Relaxed structures from a DFT study of interstitial C in Al2O3 (R-3c)

They can include metastable forms and reference structures, such as a clean host or a free molecule. Learned potentials proposed many of the starting structures, and made any amorphous part.

A periodic cell (Al32CO48, charge +1, net moment 1 μB), relaxed in DD-RSH-CAM:
81
Lattice="-4.7595 -8.2436 0 -9.5189 0 0 -4.7595 -2.7479 -8.6638" pbc="T T T"
Al -14.268 -8.266 -8.374
Al -9.516 -8.255 -8.413
Al -7.167 -4.133 -8.432
Al -11.844 -4.007 -8.339
O -13.528 -4.258 -7.658
O -8.585 -9.624 -7.597
O -15.941 -8.35 -7.579
O -11.156 -8.363 -7.571
O -13.543 -6.741 -7.616
O -8.804 -6.746 -7.57
O -11.014 -5.484 -7.628
O -6.225 -5.489 -7.591
O -8.813 -4.236 -7.57
O -6.415 -2.651 -7.588
O -11.141 -2.589 -7.554
O -13.346 -9.628 -7.547
Al -11.887 -6.862 -6.753
Al -4.759 -2.747 -6.761
Al -7.145 -6.86 -6.741
Al -9.49 -2.74 -6.713
Al -16.672 -9.579 -6.266
Al -14.255 -5.488 -6.275
Al -11.895 -9.596 -6.243
Al -9.507 -5.467 -6.228
O -12.609 -8.075 -5.452
O -5.462 -4.005 -5.463
O -12.836 -2.737 -5.46
O -10.245 -9.724 -5.425
O -15.018 -9.628 -5.44
O -7.874 -8.11 -5.415
O -15.199 -6.836 -5.446
O -10.429 -6.837 -5.416
O -12.608 -5.577 -5.442
O -7.852 -5.587 -5.403
O -10.243 -3.956 -5.397
O -8.073 -2.723 -5.395
Al -9.521 -8.238 -4.577
Al -14.244 -8.115 -4.591
Al -11.905 -4.09 -4.584
Al -7.089 -4.093 -4.635
Al -7.139 -6.876 -4.088
Al -11.872 -6.831 -4.116
Al -4.747 -2.748 -4.11
Al -9.69 -2.462 -4.128
O -13.532 -9.27 -3.32
O -10.973 -8.233 -3.269
O -13.506 -6.913 -3.278
O -6.296 -5.45 -3.256
O -3.833 -4.122 -3.262
O -6.406 -2.903 -3.298
O -11.327 -2.781 -3.317
O -6.226 -8.217 -3.242
O -8.791 -7.034 -3.234
O -11.148 -5.36 -3.244
O -4.072 -1.269 -3.238
O -8.405 -4.485 -3.123
C -8.879 -3.296 -2.684
Al -7.141 -1.363 -2.51
Al -4.67 -5.514 -2.421
Al -2.419 -1.346 -2.405
Al -9.58 -5.661 -2.327
Al -9.541 -8.314 -1.929
Al -14.286 -8.237 -1.935
Al -6.992 -4.396 -1.922
Al -11.906 -4.105 -1.942
O -8.142 -2.895 -1.533
O -12.623 -8.423 -1.071
O -7.895 -8.394 -1.066
O -10.261 -6.833 -1.069
O -5.472 -6.775 -1.068
O -12.815 -5.503 -1.092
O -5.457 -4.265 -1.06
O -3.13 -2.645 -1.069
O -10.456 -1.4 -1.114
O -5.773 -1.447 -1.093
O -8.051 -5.588 -1.01
O -10.3 -4.322 -1.031
Al -11.91 -6.856 -0.246
Al -7.124 -6.923 -0.206
Al -9.617 -2.789 -0.23
Al -4.771 -2.768 -0.222

A periodic cell (Al32CO48), relaxed in DD-RSH-CAM:
81
Lattice="-4.7595 -8.2436 0 -9.5189 0 0 -4.7595 -2.7479 -8.6638" pbc="T T T"
Al -14.263 -8.258 -8.406
Al -9.496 -8.218 -8.428
Al -11.889 -4.125 -8.395
Al -7.112 -4.129 -8.374
O -6.392 -2.568 -7.651
O -13.352 -9.617 -7.556
O -8.572 -9.588 -7.587
O -15.913 -8.369 -7.567
O -11.136 -8.358 -7.578
O -13.48 -6.795 -7.571
O -8.773 -6.748 -7.567
O -6.177 -5.569 -7.616
O -10.942 -5.498 -7.565
O -13.548 -4.226 -7.57
O -11.168 -2.635 -7.564
O -8.763 -4.226 -7.533
Al -4.734 -2.66 -6.816
Al -11.805 -6.912 -6.718
Al -7.125 -6.879 -6.729
Al -9.534 -2.743 -6.705
Al -14.127 -5.697 -6.273
Al -16.654 -9.614 -6.236
Al -11.911 -9.641 -6.231
Al -9.517 -5.504 -6.227
O -6.206 -3.897 -5.805
O -10.24 -9.759 -5.413
O -15.052 -9.72 -5.38
O -12.613 -8.159 -5.394
O -7.869 -8.15 -5.398
O -15.204 -6.943 -5.424
O -10.395 -6.919 -5.406
O -12.487 -5.695 -5.417
O -10.266 -4.014 -5.388
O -12.826 -2.769 -5.425
O -7.924 -5.644 -5.349
O -8.197 -2.678 -5.349
C -5.176 -4.258 -5.133
Al -9.504 -8.272 -4.56
Al -14.274 -8.254 -4.547
Al -11.905 -4.151 -4.55
Al -7.384 -4.076 -4.471
Al -11.867 -6.886 -4.078
Al -7.143 -6.871 -4.083
Al -9.595 -2.695 -4.061
Al -4.742 -2.753 -3.94
O -6.413 -5.345 -3.268
O -10.964 -8.255 -3.227
O -6.217 -8.228 -3.218
O -13.539 -6.97 -3.249
O -8.784 -6.991 -3.218
O -11.145 -5.398 -3.227
O -8.656 -4.094 -3.195
O -11.181 -2.843 -3.212
O -6.47 -2.839 -3.197
O -4.027 -1.262 -3.211
O -8.813 -1.237 -3.211
O -3.744 -4.117 -3.121
Al -9.522 -5.51 -2.378
Al -4.737 -5.489 -2.396
Al -7.156 -1.352 -2.37
Al -2.374 -1.357 -2.357
Al -14.278 -8.227 -1.914
Al -9.509 -8.243 -1.902
Al -11.877 -4.119 -1.878
Al -7.125 -4.099 -1.871
O -7.864 -8.354 -1.068
O -12.621 -8.347 -1.067
O -10.231 -6.762 -1.059
O -5.471 -6.729 -1.096
O -8.043 -5.496 -1.076
O -10.225 -4.249 -1.06
O -5.47 -4.22 -1.067
O -10.436 -1.36 -1.062
O -5.675 -1.369 -1.053
O -12.803 -5.499 -1.047
O -7.869 -2.626 -1.041
O -3.091 -2.618 -1.039
Al -11.879 -6.865 -0.223
Al -7.123 -6.867 -0.239
Al -9.526 -2.741 -0.232
Al -4.737 -2.732 -0.206

A periodic cell (Al32CO48, charge -2), relaxed in DD-RSH-CAM:
81
Lattice="-4.7595 -8.2436 0 -9.5189 0 0 -4.7595 -2.7479 -8.6638" pbc="T T T"
Al -14.283 -8.208 -8.415
Al -9.539 -8.186 -8.439
Al -7.157 -4.108 -8.437
Al -11.996 -4.018 -8.037
O -13.806 -4.197 -7.752
O -8.625 -9.531 -7.708
O -11.049 -2.48 -7.677
O -13.351 -9.578 -7.579
O -15.927 -8.283 -7.57
O -11.185 -8.323 -7.582
O -13.557 -6.726 -7.556
O -8.808 -6.715 -7.576
O -6.281 -5.499 -7.604
O -8.797 -4.205 -7.576
O -6.449 -2.594 -7.593
O -10.976 -5.499 -7.547
Al -4.788 -2.626 -6.774
Al -11.914 -6.88 -6.673
Al -7.154 -6.815 -6.733
Al -9.495 -2.716 -6.712
Al -16.585 -9.505 -6.254
Al -11.916 -9.608 -6.245
Al -14.268 -5.462 -6.244
Al -9.51 -5.48 -6.234
O -12.248 -3.878 -6.231
C -12.805 -2.698 -5.531
O -14.915 -9.69 -5.411
O -10.322 -9.663 -5.419
O -12.624 -8.187 -5.387
O -7.876 -8.05 -5.427
O -15.209 -6.862 -5.406
O -10.434 -6.869 -5.395
O -7.867 -5.588 -5.401
O -5.553 -4.064 -5.399
O -8.027 -2.732 -5.404
O -12.699 -5.833 -5.279
O -10.084 -4.008 -5.322
Al -9.518 -8.259 -4.572
Al -14.263 -8.227 -4.552
Al -11.846 -4.172 -4.58
Al -7.141 -4.11 -4.55
Al -7.143 -6.858 -4.101
Al -4.709 -2.817 -4.145
Al -9.495 -2.736 -4.065
Al -11.907 -6.909 -4.043
O -6.227 -8.242 -3.27
O -4.032 -1.245 -3.269
O -10.977 -8.243 -3.207
O -13.563 -7.02 -3.193
O -8.788 -6.969 -3.242
O -11.158 -5.392 -3.242
O -6.417 -5.395 -3.225
O -3.843 -4.174 -3.189
O -8.574 -4.122 -3.22
O -11.126 -2.878 -3.185
O -6.39 -2.87 -3.232
O -8.78 -1.265 -3.201
Al -9.518 -5.491 -2.396
Al -4.769 -5.509 -2.39
Al -2.389 -1.376 -2.438
Al -7.124 -1.392 -2.285
Al -14.277 -8.249 -1.907
Al -9.528 -8.237 -1.922
Al -11.917 -4.104 -1.933
Al -7.144 -4.105 -1.917
O -7.886 -8.332 -1.083
O -10.245 -6.713 -1.104
O -5.518 -6.745 -1.098
O -12.82 -5.471 -1.095
O -8.069 -5.479 -1.067
O -10.253 -4.223 -1.073
O -5.501 -4.223 -1.061
O -7.882 -2.657 -1.08
O -3.139 -2.616 -1.088
O -10.505 -1.359 -1.128
O -5.656 -1.36 -1.094
O -12.637 -8.351 -1.045
Al -11.909 -6.845 -0.255
Al -9.544 -2.717 -0.275
Al -7.154 -6.851 -0.231
Al -4.801 -2.702 -0.231

A periodic cell (Al32CO48, charge -1, net moment 1 μB), relaxed in HSE06:
81
Lattice="-4.7595 -8.2436 0 -9.5189 0 0 -4.7595 -2.7479 -8.6638" pbc="T T T"
Al -14.279 -8.221 -8.416
Al -9.539 -8.201 -8.441
Al -7.154 -4.101 -8.44
Al -11.928 -4.068 -8.314
O -8.63 -9.567 -7.692
O -13.663 -4.213 -7.681
O -11.112 -2.538 -7.66
O -13.363 -9.6 -7.581
O -15.933 -8.28 -7.587
O -11.188 -8.329 -7.603
O -13.552 -6.739 -7.574
O -8.803 -6.719 -7.585
O -6.241 -5.472 -7.604
O -8.799 -4.213 -7.585
O -6.434 -2.61 -7.598
O -10.997 -5.471 -7.537
Al -4.801 -2.649 -6.756
Al -11.905 -6.884 -6.708
Al -7.139 -6.789 -6.737
Al -9.527 -2.741 -6.725
Al -11.934 -9.615 -6.259
Al -16.61 -9.448 -6.295
Al -14.24 -5.458 -6.238
Al -9.505 -5.5 -6.236
O -12.361 -3.631 -5.918
O -14.966 -9.718 -5.431
O -10.335 -9.657 -5.431
O -12.64 -8.193 -5.394
O -7.875 -8.006 -5.432
O -10.429 -6.886 -5.406
O -15.191 -6.849 -5.414
O -7.845 -5.565 -5.418
O -5.499 -4.009 -5.423
O -8.047 -2.743 -5.411
C -12.85 -2.485 -5.368
O -12.648 -5.821 -5.328
O -10.114 -4.063 -5.323
Al -9.507 -8.256 -4.581
Al -14.285 -8.244 -4.572
Al -7.123 -4.099 -4.573
Al -11.802 -4.33 -4.469
Al -11.912 -6.969 -4.068
Al -7.142 -6.845 -4.1
Al -9.504 -2.756 -4.082
Al -4.733 -2.756 -4.059
O -6.233 -8.252 -3.275
O -10.982 -8.261 -3.213
O -13.564 -7.022 -3.219
O -8.784 -6.963 -3.243
O -11.153 -5.462 -3.205
O -6.403 -5.376 -3.245
O -3.819 -4.179 -3.227
O -8.573 -4.115 -3.218
O -11.157 -2.902 -3.231
O -6.392 -2.855 -3.233
O -8.797 -1.275 -3.228
O -4.066 -1.212 -3.193
Al -9.498 -5.498 -2.392
Al -4.76 -5.515 -2.406
Al -7.145 -1.385 -2.355
Al -2.395 -1.381 -2.438
Al -14.293 -8.251 -1.924
Al -9.53 -8.233 -1.908
Al -11.913 -4.106 -1.894
Al -7.138 -4.109 -1.92
O -12.641 -8.355 -1.082
O -7.877 -8.338 -1.076
O -10.246 -6.73 -1.083
O -5.516 -6.747 -1.11
O -12.824 -5.479 -1.091
O -8.064 -5.481 -1.076
O -10.252 -4.225 -1.079
O -5.494 -4.216 -1.073
O -7.869 -2.638 -1.072
O -3.136 -2.621 -1.09
O -10.478 -1.371 -1.115
O -5.699 -1.361 -1.055
Al -11.919 -6.858 -0.266
Al -9.533 -2.728 -0.251
Al -7.149 -6.854 -0.242
Al -4.784 -2.717 -0.223

A periodic cell (Al32CO48), relaxed in HSE06:
81
Lattice="-4.7595 -8.2436 0 -9.5189 0 0 -4.7595 -2.7479 -8.6638" pbc="T T T"
Al -14.273 -8.224 -8.405
Al -9.52 -8.234 -8.393
Al -11.906 -4.09 -8.37
Al -7.17 -4.116 -8.427
O -13.622 -4.246 -7.654
O -13.353 -9.597 -7.566
O -8.603 -9.621 -7.566
O -11.17 -8.355 -7.562
O -15.933 -8.271 -7.58
O -13.55 -6.753 -7.558
O -8.805 -6.73 -7.565
O -6.231 -5.466 -7.578
O -8.806 -4.224 -7.565
O -11.12 -2.561 -7.62
O -6.448 -2.631 -7.583
O -11.001 -5.476 -7.529
Al -4.841 -2.764 -6.806
Al -11.897 -6.886 -6.704
Al -7.149 -6.772 -6.719
Al -9.517 -2.733 -6.728
Al -16.565 -9.395 -6.275
Al -11.901 -9.619 -6.236
Al -14.255 -5.491 -6.232
Al -9.514 -5.492 -6.225
O -12.546 -3.434 -5.839
O -14.946 -9.698 -5.422
O -10.224 -9.724 -5.421
O -12.614 -8.179 -5.378
O -7.869 -7.974 -5.416
O -10.428 -6.882 -5.386
O -15.186 -6.844 -5.394
O -7.849 -5.542 -5.405
O -5.461 -3.987 -5.408
O -8.045 -2.741 -5.398
O -12.629 -5.759 -5.346
O -10.195 -4.038 -5.348
C -12.758 -2.359 -5.137
Al -7.12 -4.093 -4.557
Al -14.273 -8.232 -4.547
Al -9.492 -8.238 -4.547
Al -11.825 -4.35 -4.469
Al -11.905 -6.96 -4.058
Al -7.142 -6.833 -4.077
Al -9.516 -2.748 -4.082
Al -4.759 -2.734 -3.947
O -11.207 -2.876 -3.273
O -10.984 -8.264 -3.21
O -6.235 -8.24 -3.25
O -13.559 -7.011 -3.209
O -8.789 -6.954 -3.226
O -11.166 -5.453 -3.189
O -6.406 -5.368 -3.226
O -3.828 -4.183 -3.202
O -8.593 -4.109 -3.217
O -6.415 -2.854 -3.21
O -8.803 -1.271 -3.217
O -4.08 -1.191 -3.128
Al -9.504 -5.489 -2.379
Al -4.771 -5.521 -2.369
Al -7.156 -1.376 -2.356
Al -2.397 -1.359 -2.398
Al -14.294 -8.252 -1.911
Al -9.533 -8.225 -1.876
Al -11.924 -4.122 -1.872
Al -7.144 -4.113 -1.9
O -12.643 -8.353 -1.06
O -5.499 -6.759 -1.064
O -10.245 -6.729 -1.06
O -8.063 -5.479 -1.059
O -10.256 -4.216 -1.079
O -5.496 -4.23 -1.052
O -7.87 -2.633 -1.064
O -3.132 -2.628 -1.069
O -10.474 -1.377 -1.098
O -7.875 -8.337 -1.049
O -12.829 -5.5 -1.042
O -5.703 -1.366 -1.038
Al -11.899 -6.874 -0.232
Al -7.152 -6.855 -0.223
Al -9.53 -2.737 -0.243
Al -4.786 -2.736 -0.206

A periodic cell (Al32CO48, charge -1, net moment 1 μB), relaxed in DD-RSH-CAM:
81
Lattice="-4.7595 -8.2436 0 -9.5189 0 0 -4.7595 -2.7479 -8.6638" pbc="T T T"
Al -14.28 -8.219 -8.418
Al -9.54 -8.2 -8.445
Al -7.154 -4.1 -8.442
Al -11.928 -4.067 -8.307
O -8.63 -9.564 -7.695
O -13.658 -4.218 -7.679
O -11.116 -2.537 -7.656
O -13.36 -9.596 -7.581
O -15.932 -8.279 -7.585
O -11.189 -8.328 -7.604
O -13.553 -6.737 -7.572
O -8.805 -6.714 -7.585
O -6.24 -5.472 -7.604
O -8.801 -4.212 -7.585
O -6.442 -2.603 -7.601
O -10.994 -5.47 -7.537
Al -4.808 -2.649 -6.763
Al -11.904 -6.883 -6.705
Al -7.14 -6.788 -6.735
Al -9.525 -2.738 -6.724
Al -11.935 -9.614 -6.259
Al -16.602 -9.443 -6.298
Al -14.241 -5.46 -6.239
Al -9.503 -5.499 -6.239
O -12.366 -3.632 -5.902
O -14.961 -9.719 -5.431
O -10.334 -9.659 -5.437
O -12.64 -8.193 -5.395
O -7.873 -8.006 -5.432
O -15.193 -6.851 -5.412
O -10.43 -6.886 -5.408
O -7.842 -5.569 -5.42
O -5.5 -4.009 -5.424
O -8.049 -2.743 -5.411
C -12.852 -2.485 -5.372
O -12.641 -5.821 -5.33
O -10.11 -4.063 -5.326
Al -9.509 -8.255 -4.581
Al -14.284 -8.245 -4.569
Al -7.123 -4.1 -4.573
Al -11.796 -4.335 -4.469
Al -11.914 -6.97 -4.073
Al -7.142 -6.845 -4.103
Al -9.504 -2.759 -4.084
Al -4.742 -2.758 -4.054
O -6.231 -8.251 -3.276
O -10.982 -8.259 -3.215
O -13.564 -7.023 -3.219
O -8.784 -6.963 -3.243
O -11.152 -5.458 -3.208
O -6.404 -5.374 -3.246
O -3.814 -4.179 -3.226
O -8.571 -4.118 -3.219
O -11.157 -2.905 -3.228
O -6.399 -2.858 -3.232
O -8.8 -1.274 -3.228
O -4.064 -1.21 -3.196
Al -9.499 -5.501 -2.389
Al -4.759 -5.516 -2.405
Al -2.393 -1.38 -2.432
Al -7.146 -1.385 -2.347
Al -14.292 -8.25 -1.926
Al -9.531 -8.235 -1.913
Al -11.911 -4.107 -1.893
Al -7.141 -4.111 -1.922
O -12.64 -8.357 -1.082
O -7.877 -8.34 -1.075
O -10.245 -6.731 -1.084
O -5.515 -6.745 -1.112
O -12.826 -5.479 -1.093
O -8.068 -5.483 -1.077
O -10.25 -4.227 -1.076
O -5.493 -4.219 -1.072
O -7.871 -2.639 -1.076
O -3.133 -2.622 -1.089
O -10.479 -1.369 -1.114
O -5.699 -1.364 -1.058
Al -11.919 -6.859 -0.263
Al -7.15 -6.854 -0.241
Al -9.531 -2.726 -0.247
Al -4.784 -2.715 -0.223

A periodic cell (Al32CO48, charge +1, net moment 1 μB), relaxed in DD-RSH-CAM:
81
Lattice="-4.7595 -8.2436 0 -9.5189 0 0 -4.7595 -2.7479 -8.6638" pbc="T T T"
Al -14.252 -8.274 -8.431
Al -9.5 -8.226 -8.441
Al -11.878 -4.13 -8.409
Al -7.108 -4.126 -8.394
O -13.339 -9.633 -7.581
O -8.578 -9.597 -7.629
O -15.927 -8.372 -7.625
O -11.139 -8.37 -7.612
O -13.467 -6.818 -7.606
O -8.754 -6.756 -7.609
O -10.917 -5.508 -7.618
O -6.167 -5.519 -7.563
O -13.533 -4.255 -7.56
O -8.755 -4.239 -7.582
O -11.163 -2.636 -7.591
O -6.384 -2.632 -7.569
Al -11.77 -6.904 -6.757
Al -7.114 -6.891 -6.75
Al -4.709 -2.719 -6.8
Al -9.514 -2.753 -6.743
Al -16.653 -9.606 -6.276
Al -11.905 -9.614 -6.253
Al -14.116 -5.787 -6.294
Al -9.473 -5.492 -6.282
O -15.212 -7.045 -5.483
O -12.415 -5.711 -5.486
O -12.858 -2.723 -5.464
O -15.034 -9.762 -5.404
O -10.248 -9.597 -5.422
O -12.611 -8.154 -5.408
O -7.867 -8.129 -5.428
O -10.362 -6.866 -5.444
O -7.836 -5.601 -5.41
O -10.237 -4.013 -5.435
O -8.109 -2.723 -5.4
O -5.708 -3.664 -5.289
C -4.914 -4.667 -4.85
Al -11.89 -4.129 -4.676
Al -14.274 -8.292 -4.571
Al -9.49 -8.157 -4.587
Al -7.313 -4.093 -4.493
Al -11.896 -6.879 -4.101
Al -7.128 -6.885 -4.108
Al -9.591 -2.732 -4.095
Al -4.923 -2.483 -4.088
O -4.197 -4.23 -3.699
O -13.579 -6.98 -3.28
O -8.792 -6.972 -3.258
O -11.277 -2.901 -3.258
O -6.234 -8.257 -3.235
O -10.982 -8.221 -3.234
O -6.512 -5.385 -3.197
O -11.226 -5.346 -3.237
O -8.667 -4.096 -3.235
O -6.484 -2.804 -3.176
O -8.837 -1.266 -3.232
O -4.042 -1.218 -3.227
Al -4.843 -5.56 -2.396
Al -9.513 -5.512 -2.412
Al -2.402 -1.374 -2.388
Al -7.178 -1.334 -2.372
Al -14.303 -8.261 -1.934
Al -9.527 -8.235 -1.915
Al -7.154 -4.102 -1.876
Al -11.772 -4.131 -1.841
O -12.833 -5.466 -1.16
O -12.644 -8.352 -1.09
O -7.865 -8.373 -1.071
O -5.487 -6.77 -1.093
O -10.248 -6.746 -1.1
O -8.065 -5.509 -1.081
O -10.193 -4.233 -1.056
O -5.471 -4.237 -1.118
O -3.118 -2.675 -1.13
O -10.456 -1.393 -1.072
O -5.683 -1.359 -1.073
O -7.873 -2.623 -1.049
Al -11.898 -6.87 -0.263
Al -4.747 -2.742 -0.255
Al -7.133 -6.88 -0.243
Al -9.498 -2.727 -0.216

A periodic cell (Al32CO48, charge +3, atomic moments summing to 0.7 μB), relaxed in r2SCAN:
81
Lattice="-4.7595 -8.2436 0 -9.5189 0 0 -4.7595 -2.7479 -8.6638" pbc="T T T"
Al -9.512 -8.266 -8.435
Al -14.276 -8.207 -8.434
Al -7.186 -4.121 -8.434
O -13.355 -9.579 -7.605
O -8.591 -9.646 -7.6
O -11.16 -8.38 -7.603
O -15.927 -8.341 -7.587
O -8.803 -6.77 -7.588
O -13.543 -6.717 -7.6
O -6.244 -5.483 -7.588
O -8.842 -4.229 -7.599
O -6.46 -2.636 -7.604
O -10.978 -5.539 -7.535
O -13.611 -4.213 -7.534
O -11.145 -2.596 -7.535
Al -11.911 -4.116 -6.937
Al -11.9 -6.943 -6.773
Al -7.152 -6.864 -6.761
Al -9.468 -2.695 -6.772
Al -4.846 -2.714 -6.772
Al -16.642 -9.563 -6.252
Al -11.912 -9.613 -6.303
Al -14.351 -5.49 -6.251
Al -9.502 -5.543 -6.252
O -12.604 -5.482 -5.506
O -10.383 -4.035 -5.505
O -12.747 -2.836 -5.504
O -15.008 -9.724 -5.42
O -10.251 -9.74 -5.431
O -12.632 -8.112 -5.432
O -7.872 -8.128 -5.426
O -15.218 -6.859 -5.426
O -10.458 -6.876 -5.419
O -7.883 -5.61 -5.425
O -5.508 -3.996 -5.419
O -8.092 -2.745 -5.431
Al -14.305 -8.219 -4.617
Al -9.506 -8.237 -4.618
Al -7.162 -4.139 -4.617
Al -11.911 -4.117 -4.375
Al -7.151 -6.865 -4.092
Al -11.887 -6.833 -4.127
Al -4.759 -2.777 -4.126
Al -9.569 -2.737 -4.126
O -10.962 -8.205 -3.31
O -6.239 -8.246 -3.265
O -13.532 -6.987 -3.27
O -8.803 -6.965 -3.264
O -6.412 -5.383 -3.265
O -8.615 -4.085 -3.27
O -6.409 -2.893 -3.308
O -4.068 -1.276 -3.268
O -8.843 -1.248 -3.31
O -11.18 -5.382 -3.23
O -3.854 -4.116 -3.231
O -11.18 -2.851 -3.231
Al -7.151 -1.368 -2.904
Al -9.518 -5.467 -2.413
Al -4.757 -5.514 -2.413
Al -2.418 -1.37 -2.413
Al -14.351 -8.253 -1.981
Al -9.513 -8.179 -1.983
Al -7.109 -4.163 -1.982
Al -11.912 -4.116 -1.83
O -12.541 -8.453 -1.15
O -7.909 -8.358 -1.103
O -10.261 -6.761 -1.089
O -5.481 -6.777 -1.104
O -12.823 -5.528 -1.077
O -8.065 -5.463 -1.102
O -10.234 -4.204 -1.077
O -5.507 -4.227 -1.089
O -3.158 -2.622 -1.078
O -7.842 -2.496 -1.148
O -10.447 -1.365 -1.088
O -5.833 -1.405 -1.149
C -7.152 -1.371 -0.7
Al -7.151 -6.866 -0.278
Al -11.873 -6.867 -0.199
Al -4.793 -2.778 -0.2
Al -9.549 -2.708 -0.201

A periodic cell (Al32CO48, charge +1, atomic moments summing to 0.7 μB), relaxed in r2SCAN:
81
Lattice="-4.7595 -8.2436 0 -9.5189 0 0 -4.7595 -2.7479 -8.6638" pbc="T T T"
Al -14.302 -8.239 -8.409
Al -9.523 -8.243 -8.419
Al -11.893 -4.072 -8.368
Al -7.228 -4.036 -8.399
O -13.372 -9.59 -7.553
O -8.601 -9.614 -7.575
O -11.188 -8.329 -7.579
O -8.807 -6.757 -7.58
O -13.591 -6.727 -7.603
O -10.986 -5.477 -7.591
O -13.578 -4.236 -7.612
O -15.939 -8.363 -7.537
O -6.311 -5.455 -7.547
O -8.818 -4.218 -7.548
O -11.16 -2.616 -7.536
O -6.446 -2.596 -7.544
Al -11.918 -6.849 -6.765
Al -4.773 -2.736 -6.755
Al -7.175 -6.868 -6.729
Al -9.513 -2.728 -6.72
Al -14.274 -5.472 -6.276
Al -9.53 -5.498 -6.253
Al -16.657 -9.618 -6.234
Al -11.896 -9.607 -6.24
O -10.233 -9.72 -5.419
O -12.655 -8.162 -5.369
O -7.858 -8.131 -5.399
O -10.455 -6.876 -5.426
O -15.223 -6.826 -5.439
O -12.638 -5.627 -5.422
O -7.879 -5.618 -5.415
O -10.262 -4.017 -5.408
O -5.472 -4.006 -5.445
O -12.809 -2.76 -5.413
O -8.067 -2.735 -5.381
O -14.98 -9.724 -5.341
Al -9.507 -8.242 -4.582
Al -14.344 -8.15 -4.647
Al -11.904 -4.146 -4.565
Al -7.114 -4.129 -4.621
Al -11.888 -6.882 -4.107
Al -7.154 -6.877 -4.083
Al -9.532 -2.842 -4.106
Al -4.711 -2.757 -4.12
O -6.161 -8.273 -3.257
O -10.937 -8.222 -3.271
O -11.174 -5.401 -3.26
O -6.351 -5.43 -3.27
O -8.552 -4.212 -3.307
O -3.826 -4.158 -3.263
O -6.339 -2.89 -3.31
O -4.014 -1.256 -3.258
O -13.531 -7.089 -3.239
O -8.781 -6.973 -3.24
O -11.153 -2.876 -3.217
O -8.705 -1.594 -2.847
Al -9.539 -5.491 -2.388
Al -4.712 -5.546 -2.404
Al -6.844 -1.367 -2.407
Al -2.391 -1.373 -2.392
Al -7.033 -4.25 -2.003
Al -9.461 -8.179 -1.915
Al -11.942 -4.135 -1.925
Al -14.286 -8.239 -1.828
C -8.753 -2.487 -1.682
O -7.47 -2.652 -1.186
O -12.586 -8.378 -1.052
O -7.901 -8.288 -1.059
O -10.25 -6.758 -1.071
O -5.499 -6.749 -1.067
O -12.829 -5.534 -1.093
O -8.069 -5.463 -1.084
O -5.446 -4.258 -1.096
O -3.132 -2.633 -1.083
O -5.571 -1.308 -1.064
O -10.389 -4.332 -1.01
O -1.104 -1.235 -1.004
Al -11.892 -6.864 -0.223
Al -7.155 -6.831 -0.219
Al -9.836 -2.752 -0.198
Al -4.755 -2.755 -0.241

A periodic cell (Al32CO48, charge -1, atomic moments summing to 0.7 μB), relaxed in r2SCAN:
81
Lattice="-4.7595 -8.2436 0 -9.5189 0 0 -4.7595 -2.7479 -8.6638" pbc="T T T"
Al -14.254 -8.257 -8.422
Al -9.498 -8.233 -8.435
Al -11.856 -4.128 -8.43
Al -7.04 -4.129 -8.219
O -6.144 -5.672 -7.699
O -13.498 -4.24 -7.667
O -6.312 -2.495 -7.704
O -13.338 -9.622 -7.569
O -8.558 -9.602 -7.594
O -15.902 -8.375 -7.579
O -11.14 -8.324 -7.593
O -13.471 -6.797 -7.593
O -8.766 -6.76 -7.573
O -10.937 -5.494 -7.574
O -11.146 -2.641 -7.578
O -8.766 -4.225 -7.534
Al -4.671 -2.748 -6.777
Al -11.832 -6.886 -6.734
Al -7.121 -6.893 -6.72
Al -9.516 -2.731 -6.694
Al -16.643 -9.61 -6.252
Al -11.886 -9.621 -6.256
Al -14.165 -5.609 -6.317
Al -9.514 -5.506 -6.227
O -6.6 -4.03 -6.14
O -15.048 -9.702 -5.389
O -10.245 -9.717 -5.421
O -7.866 -8.163 -5.407
O -12.618 -8.131 -5.409
O -15.199 -6.914 -5.425
O -10.42 -6.9 -5.407
O -12.543 -5.641 -5.43
C -5.399 -4.112 -5.43
O -10.252 -4.009 -5.396
O -12.772 -2.735 -5.426
O -7.961 -5.711 -5.315
O -8.182 -2.6 -5.307
Al -9.503 -8.264 -4.559
Al -14.275 -8.243 -4.559
Al -11.909 -4.121 -4.571
Al -7.266 -4.086 -4.509
Al -11.882 -6.876 -4.097
Al -7.146 -6.876 -4.075
Al -4.811 -2.763 -4.077
Al -9.567 -2.703 -4.058
O -13.543 -6.965 -3.265
O -10.978 -8.246 -3.238
O -6.227 -8.236 -3.219
O -8.794 -7.003 -3.217
O -11.163 -5.391 -3.248
O -6.439 -5.382 -3.214
O -8.632 -4.103 -3.226
O -3.816 -4.122 -3.238
O -11.18 -2.848 -3.216
O -6.455 -2.831 -3.198
O -4.04 -1.278 -3.232
O -8.815 -1.232 -3.204
Al -9.52 -5.506 -2.402
Al -4.754 -5.485 -2.424
Al -7.153 -1.354 -2.39
Al -2.393 -1.368 -2.33
Al -14.282 -8.232 -1.914
Al -9.506 -8.25 -1.911
Al -11.886 -4.114 -1.913
Al -7.119 -4.115 -1.902
O -7.869 -8.35 -1.069
O -12.608 -8.338 -1.091
O -10.236 -6.766 -1.075
O -5.462 -6.723 -1.115
O -12.796 -5.491 -1.08
O -8.046 -5.499 -1.082
O -10.213 -4.26 -1.108
O -5.462 -4.214 -1.079
O -7.851 -2.642 -1.083
O -3.094 -2.639 -1.06
O -10.429 -1.367 -1.062
O -5.665 -1.369 -1.061
Al -7.114 -6.866 -0.267
Al -9.498 -2.758 -0.276
Al -11.877 -6.865 -0.236
Al -4.714 -2.733 -0.22
